Relaxed structures: ZnIn2TiO6

A uniaxial stress strained ZnIn2TiO6 along [0001]. Positive strain is tensile. The atoms and the rest of the lattice relaxed, so that the only stress is the imposed one.

ZnIn2TiO6 (R3), relaxed in vdW-DF-cx (VASP):
{"group": "R3", "cell": {"a": 5.332, "c": 14.131}, "sites": [["In", "3a", 0, 0, 0.2575], ["In", "3a", 0, 0, 0.7568], ["O", "9b", 0.0018, 0.3724, 0.8156], ["O", "9b", 0.0181, 0.7202, 0.6437], ["Ti", "3a", 0, 0, 0.5423], ["Zn", "3a", 0, 0, 0.0307]]}

ZnIn2TiO6 (R3), relaxed in SCAN+rVV10 (VASP):
{"group": "R3", "cell": {"a": 5.305, "c": 14.099}, "sites": [["In", "3a", 0, 0, 0.2438], ["In", "3a", 0, 0, 0.7435], ["O", "9b", 0.038, 0.3352, 0.5178], ["O", "9b", 0.0524, 0.6844, 0.023], ["Ti", "3a", 0, 0, 0.4569], ["Zn", "3a", 0, 0, 0.9684]]}

ZnIn2TiO6 (R3), -1.5% uniaxial strain along [0001], relaxed in r2SCAN (our DFT code):
{"group": "R3", "cell": {"a": 5.327, "c": 13.987}, "sites": [["In", "3a", 0, 0, 0.2433], ["In", "3a", 0, 0, 0.7432], ["O", "9b", 0.0376, 0.3344, 0.5175], ["O", "9b", 0.052, 0.6835, 0.0227], ["Ti", "3a", 0, 0, 0.4579], ["Zn", "3a", 0, 0, 0.9702]]}

ZnIn2TiO6 (R3), -1.5% uniaxial strain along [0001], relaxed in PBEsol (our DFT code):
{"group": "R3", "cell": {"a": 5.324, "c": 13.931}, "sites": [["In", "3a", 0, 0, 0.258], ["In", "3a", 0, 0, 0.7573], ["O", "9b", 0.0016, 0.3726, 0.8153], ["O", "9b", 0.0185, 0.7202, 0.6437], ["Ti", "3a", 0, 0, 0.5418], ["Zn", "3a", 0, 0, 0.0307]]}

ZnIn2TiO6 (R3), -1.5% uniaxial strain along [0001], relaxed in vdW-DF-cx (VASP):
{"group": "R3", "cell": {"a": 5.349, "c": 13.918}, "sites": [["In", "3a", 0, 0, 0.2588], ["In", "3a", 0, 0, 0.7581], ["O", "9b", 0.0025, 0.3739, 0.8148], ["O", "9b", 0.0189, 0.7208, 0.6435], ["Ti", "3a", 0, 0, 0.5418], ["Zn", "3a", 0, 0, 0.0314]]}

ZnIn2TiO6 (R3), -1.5% uniaxial strain along [0001], relaxed in SCAN+rVV10 (VASP):
{"group": "R3", "cell": {"a": 5.322, "c": 13.885}, "sites": [["In", "3a", 0, 0, 0.2423], ["In", "3a", 0, 0, 0.7425], ["O", "9b", 0.0393, 0.3358, 0.5184], ["O", "9b", 0.0529, 0.6848, 0.0231], ["Ti", "3a", 0, 0, 0.4575], ["Zn", "3a", 0, 0, 0.9683]]}

ZnIn2TiO6 (R3), -3% uniaxial strain along [0001], relaxed in r2SCAN (our DFT code):
{"group": "R3", "cell": {"a": 5.343, "c": 13.774}, "sites": [["In", "3a", 0, 0, 0.2419], ["In", "3a", 0, 0, 0.7418], ["O", "9b", 0.0392, 0.3353, 0.5183], ["O", "9b", 0.0527, 0.6844, 0.0229], ["Ti", "3a", 0, 0, 0.4583], ["Zn", "3a", 0, 0, 0.9693]]}

ZnIn2TiO6 (R3), -3% uniaxial strain along [0001], relaxed in PBEsol (our DFT code):
{"group": "R3", "cell": {"a": 5.341, "c": 13.718}, "sites": [["In", "3a", 0, 0, 0.2412], ["In", "3a", 0, 0, 0.7407], ["O", "9b", 0.0407, 0.3357, 0.5187], ["O", "9b", 0.054, 0.6858, 0.0231], ["Ti", "3a", 0, 0, 0.4587], ["Zn", "3a", 0, 0, 0.9687]]}

ZnIn2TiO6 (R3), -3% uniaxial strain along [0001], relaxed in vdW-DF-cx (VASP):
{"group": "R3", "cell": {"a": 5.366, "c": 13.706}, "sites": [["In", "3a", 0, 0, 0.2601], ["In", "3a", 0, 0, 0.7596], ["O", "9b", 0.0031, 0.3751, 0.8141], ["O", "9b", 0.0194, 0.7213, 0.6433], ["Ti", "3a", 0, 0, 0.5413], ["Zn", "3a", 0, 0, 0.0316]]}

ZnIn2TiO6 (R3), -3% uniaxial strain along [0001], relaxed in SCAN+rVV10 (VASP):
{"group": "R3", "cell": {"a": 5.338, "c": 13.674}, "sites": [["In", "3a", 0, 0, 0.2589], ["In", "3a", 0, 0, 0.7593], ["O", "9b", 0.0032, 0.3742, 0.8141], ["O", "9b", 0.0189, 0.7202, 0.6433], ["Ti", "3a", 0, 0, 0.5421], ["Zn", "3a", 0, 0, 0.0323]]}

ZnIn2TiO6 (R3), -4.5% uniaxial strain along [0001], relaxed in r2SCAN (our DFT code):
{"group": "R3", "cell": {"a": 5.361, "c": 13.561}, "sites": [["In", "3a", 0, 0, 0.2404], ["In", "3a", 0, 0, 0.7405], ["O", "9b", 0.0405, 0.3359, 0.519], ["O", "9b", 0.0533, 0.685, 0.0231], ["Ti", "3a", 0, 0, 0.4588], ["Zn", "3a", 0, 0, 0.9688]]}

ZnIn2TiO6 (R3), -4.5% uniaxial strain along [0001], relaxed in PBEsol (our DFT code):
{"group": "R3", "cell": {"a": 5.359, "c": 13.506}, "sites": [["In", "3a", 0, 0, 0.2605], ["In", "3a", 0, 0, 0.7603], ["O", "9b", 0.0029, 0.3751, 0.814], ["O", "9b", 0.0197, 0.7211, 0.6434], ["Ti", "3a", 0, 0, 0.5407], ["Zn", "3a", 0, 0, 0.0314]]}

ZnIn2TiO6 (R3), -4.5% uniaxial strain along [0001], relaxed in vdW-DF-cx (VASP):
{"group": "R3", "cell": {"a": 5.385, "c": 13.495}, "sites": [["In", "3a", 0, 0, 0.2388], ["In", "3a", 0, 0, 0.7386], ["O", "9b", 0.0428, 0.337, 0.5198], ["O", "9b", 0.055, 0.6865, 0.0235], ["Ti", "3a", 0, 0, 0.4593], ["Zn", "3a", 0, 0, 0.9683]]}

ZnIn2TiO6 (R3), -4.5% uniaxial strain along [0001], relaxed in SCAN+rVV10 (VASP):
{"group": "R3", "cell": {"a": 5.356, "c": 13.462}, "sites": [["In", "3a", 0, 0, 0.2393], ["In", "3a", 0, 0, 0.7396], ["O", "9b", 0.0419, 0.3371, 0.5198], ["O", "9b", 0.054, 0.6861, 0.0235], ["Ti", "3a", 0, 0, 0.4586], ["Zn", "3a", 0, 0, 0.9676]]}

ZnIn2TiO6 (R3), -4.5% uniaxial strain along [0001], other dimensions held, relaxed in r2SCAN (our DFT code):
{"group": "R3", "cell": {"a": 5.313, "c": 13.561}, "sites": [["In", "3a", 0, 0, 0.26], ["In", "3a", 0, 0, 0.7597], ["O", "9b", 0.004, 0.3758, 0.8137], ["O", "9b", 0.02, 0.7208, 0.6432], ["Ti", "3a", 0, 0, 0.5415], ["Zn", "3a", 0, 0, 0.033]]}

ZnIn2TiO6 (R3), -4.5% uniaxial strain along [0001], other dimensions held, relaxed in PBEsol (our DFT code):
{"group": "R3", "cell": {"a": 5.309, "c": 13.506}, "sites": [["In", "3a", 0, 0, 0.2396], ["In", "3a", 0, 0, 0.7388], ["O", "9b", 0.0439, 0.3379, 0.52], ["O", "9b", 0.0554, 0.6881, 0.0236], ["Ti", "3a", 0, 0, 0.4589], ["Zn", "3a", 0, 0, 0.9666]]}

ZnIn2TiO6 (R3), -4.5% uniaxial strain along [0001], other dimensions held, relaxed in vdW-DF-cx (VASP):
{"group": "R3", "cell": {"a": 5.332, "c": 13.495}, "sites": [["In", "3a", 0, 0, 0.2619], ["In", "3a", 0, 0, 0.7612], ["O", "9b", 0.0053, 0.3782, 0.8129], ["O", "9b", 0.0216, 0.7226, 0.6429], ["Ti", "3a", 0, 0, 0.541], ["Zn", "3a", 0, 0, 0.0335]]}

ZnIn2TiO6 (R3), -4.5% uniaxial strain along [0001], other dimensions held, relaxed in SCAN+rVV10 (VASP):
{"group": "R3", "cell": {"a": 5.305, "c": 13.462}, "sites": [["In", "3a", 0, 0, 0.2395], ["In", "3a", 0, 0, 0.7394], ["O", "9b", 0.0435, 0.3384, 0.5203], ["O", "9b", 0.0546, 0.6876, 0.0237], ["Ti", "3a", 0, 0, 0.4581], ["Zn", "3a", 0, 0, 0.9661]]}
